Crystal record: TaTiPtAl3 (P-3m1)

TaTiPtAl3 was modelled from Ta2PtAl3 (P63/mmc) by replacing 50% of the Ta by Ti in an ordered pattern, then rearranging the Ti and Ta atoms into a pattern of space group P-3m1.

Method
r2SCAN: meta-GGA DFT (VASP), gave the structure
HSE06: hybrid DFT (VASP), at the r2SCAN geometry
PBEsol: plane-wave DFT (VASP), relaxed for itself
PET-MAD-S 1.6: machine-learned potential, relaxed for itself

Computing times, on virtual CPUs of a shared Intel Xeon server
Method | k-points | One run
r2SCAN (VASP) | 7×7×2 | not given
r2SCAN (GPAW) | 7×7×2 | 9.8 min on 8 CPUs
PBEsol (VASP) | 7×7×2 | not given
rSCAN (VASP) | 7×7×2 | not given
HSE06 (VASP) | 6×6×2 | not given
PET-MAD-S 1.6 | n/a | under 1 s on 1 CPU
One run is the wall time to compute the 24-atom cell from scratch, at fixed geometry with those k-points, plus any analysis of its bands, orbitals and charges, which differs between methods. HSE06 (VASP) takes its exact exchange from every second k-point along each axis.

HSE06 tends to make a metal's bands too wide and its moments too large, so a GGA is often nearer to measurement. The density of states is a broadened average over interpolated bands, and can be 20% or more from the value at the Fermi level itself.

Structure
Trigonal, P-3m1 (No. 164), with a = 5.158 Å, c = 16.087 Å
Al 6i (0.1712, 0.3424, 0.1249), 6i (0.3406, 0.1703, 0.3743)
Ti 2d (2/3, 1/3, 0.2142), 2d (1/3, 2/3, 0.4618)
Ta 2d (1/3, 2/3, 0.2861), 2d (2/3, 1/3, 0.0342)
Pt 2c (0, 0, 0.2490), 1a (0, 0, 0), 1b (0, 0, 1/2)

Properties
Property | r2SCAN | HSE06 | PBEsol | PET-MAD-S 1.6
Formation energy (eV/atom) | −0.719 | n/a | −0.641 | −0.733
Volume per atom (Å³) | 15.44 | n/a | 15.30 | 15.44
Bulk modulus (GPa) | n/a | n/a | n/a | 168
Density of states within 0.4 eV of E_F (states/eV per atom) | 0.62 | 0.44 | 0.67 | n/a

It has no band gap in r2SCAN, and the states at the Fermi level are mainly Ti d and Ta d. It has none in HSE06 either. The force field EAM disagrees on the bulk modulus, giving 115 GPa.

Stability
At 0 K, PET-MAD-S 1.6 finds no imaginary vibration at the zone centre. In r2SCAN another ordering, of space group P-3m1, lies 4 meV/atom lower.